Computed properties of Sb3AsO2S4 (Cm)

This crystal was modelled from Bi2OS2 (Cmc21) by replacing Bi by As, then replacing 75% of the As by Sb in an ordered pattern.

Our DFT code relaxed the cell in rVV10, with our DFT code's soft PAW datasets, plane waves to 420 eV, Gaussian smearing of 0.02 eV. A copy was also relaxed with the hybrid HSE06+D3(BJ) (our DFT code) and the machine-learned potential MACE-MPA-0+D3(BJ).

Computing times, on virtual CPUs of a shared Intel Xeon server
Method | k-points | One run
rVV10 (our DFT code) | 7×3×7 | 2 min on 1 CPU
r2SCAN+D3(BJ) (our DFT code) | 7×3×7 | 1.7 min on 1 CPU
HSE06+D3(BJ) (our DFT code) | 4×2×4 | 3.9 min on 1 CPU
HSE06+D3(BJ) (VASP) | 4×2×4 | not given
MACE-MPA-0+D3(BJ) | n/a | under 1 s on 1 CPU
One run is the wall time to compute the 10-atom cell from scratch, at fixed geometry with those k-points, plus any analysis of its bands, orbitals and charges, which differs between methods. Semilocal runs correct the energies, forces and stresses of HSE06+D3(BJ) (our DFT code) for a coarse k-mesh, and a single run's time leaves them out.

A machine-learned potential finds that this structure, once disturbed, distorts and gains at least 25 meV per atom. Spin-orbit coupling is left out of the properties listed below, though the crystal holds Sb. The formation energy's elemental references include the S8 molecule. HSE06+D3(BJ) (our DFT code): In tests on layered crystals, this functional made a layer's own lattice about 1% too small, and put the layers about 3% too close. The HSE06+D3(BJ) k-mesh is coarse, which can put its gap about 0.05 eV off. The geometry comes from the rVV10 functional, which tends to make lattice constants too large, by up to about 3%.

The crystal is monoclinic, Cm (No. 8), with a = 14.576 Å, b = 3.800 Å, c = 7.986 Å, β = 91.9°. Its sites are O 2a (0.0840, 0, 0.759), 2a (0.8942, 0, 0.268); S 2a (0.2960, 0, 0.962), 2a (0.7170, 0, 0.526), 2a (0.4370, 0, 0.606), 2a (0.5651, 0, 0.157); As 2a (0.0433, 0, 0.546); Sb 2a (0.9605, 0, 0.043), 2a (0.3171, 0, 0.353), 2a (0.6857, 0, 0.849).

Method | Band gap (eV) | Formation energy (eV/atom) | Volume per atom (Å³) | Harmonic-mean electron mass (m_e)
rVV10 | 1.07 | −0.625 | 22.11 | n/a
HSE06+D3(BJ) | 1.38 | −0.533 | 19.75 | 0.261
MACE-MPA-0+D3(BJ) | n/a | −0.662 | 20.41 | n/a

In rVV10 the gap is nearly direct; the valence edge is mainly S p; the conduction edge is mainly Sb p and As p.

At 0 K, rVV10 finds it unstable, with imaginary vibration at the zone centre (down to 43i cm⁻¹).